Relaxed structures: HfTiGe2Si2

Films of HfTiGe2Si2 with (110) faces were cut to different thicknesses. Each has the bulk's composition, and bare surfaces. Indices refer to the conventional cell of the ordered crystal (F222). The in-plane lattice was held at the bulk's, and all atoms relaxed.

The (110) surface of HfTiGe2Si2 (F222), 4.3 Å film, relaxed in PBEsol (GPAW):
12
Lattice="4.9463 0 0 0 8.8306 0 0 0 16.5636" pbc="T T F"
Ge 0.094 5.939 6.651
Si 2.564 4.975 6.838
Hf 1.151 8.448 7.099
Ti 3.643 2.633 7.257
Ge 1.202 2.271 7.857
Si 3.656 0.018 7.954
Si 0.12 4.433 8.609
Ge 2.575 6.686 8.707
Ti 0.133 7.049 9.306
Hf 2.625 4.033 9.464
Si 1.213 0.56 9.725
Ge 3.682 1.524 9.912

The (110) surface of HfTiGe2Si2 (F222), 6.5 Å film, relaxed in PBEsol (GPAW):
18
Lattice="4.9463 0 0 0 8.8306 0 0 0 18.7181" pbc="T T F"
Ge 4.922 6.697 6.315
Si 2.866 4.234 6.451
Ge 2.235 6.454 7.578
Ge 1.29 2.639 7.673
Si 3.761 8.453 7.7
Si 4.81 4.58 7.946
Ti 3.737 2.132 8.174
Hf 1.258 0.11 8.27
Hf 2.518 4.515 9.359
Ti 0.044 6.571 9.359
Hf 3.777 0.11 10.448
Ti 1.298 2.132 10.544
Si 0.225 4.58 10.772
Ge 3.745 2.639 11.045
Si 1.274 8.453 11.018
Ge 2.8 6.454 11.14
Si 2.169 4.234 12.267
Ge 0.114 6.697 12.403

The (110) surface of HfTiGe2Si2 (F222), 8.6 Å film, relaxed in PBEsol (GPAW):
24
Lattice="4.9463 0 0 0 8.8306 0 0 0 20.8726" pbc="T T F"
Si 3.174 4.537 6.516
Ge 4.778 6.556 6.536
Hf 1.149 8.758 7.215
Ti 3.751 2.231 7.355
Ge 2.403 6.551 7.873
Si 0.035 4.427 8.143
Ge 1.289 2.289 8.322
Si 3.664 8.778 8.491
Hf 2.522 4.403 9.431
Ti 0.002 6.643 9.417
Si 1.292 0.017 9.963
Ge 3.887 2.209 10.021
Si 0.055 4.432 10.91
Ge 2.407 6.625 10.851
Hf 3.772 8.818 11.442
Ti 1.345 2.228 11.456
Si 2.63 4.362 12.381
Ge 0.059 6.704 12.551
Si 1.313 0.012 12.73
Ge 3.891 2.136 13
Ti 2.543 6.647 13.518
Hf 0.199 4.343 13.657
Ge 1.516 2.14 14.337
Si 3.12 0.122 14.356
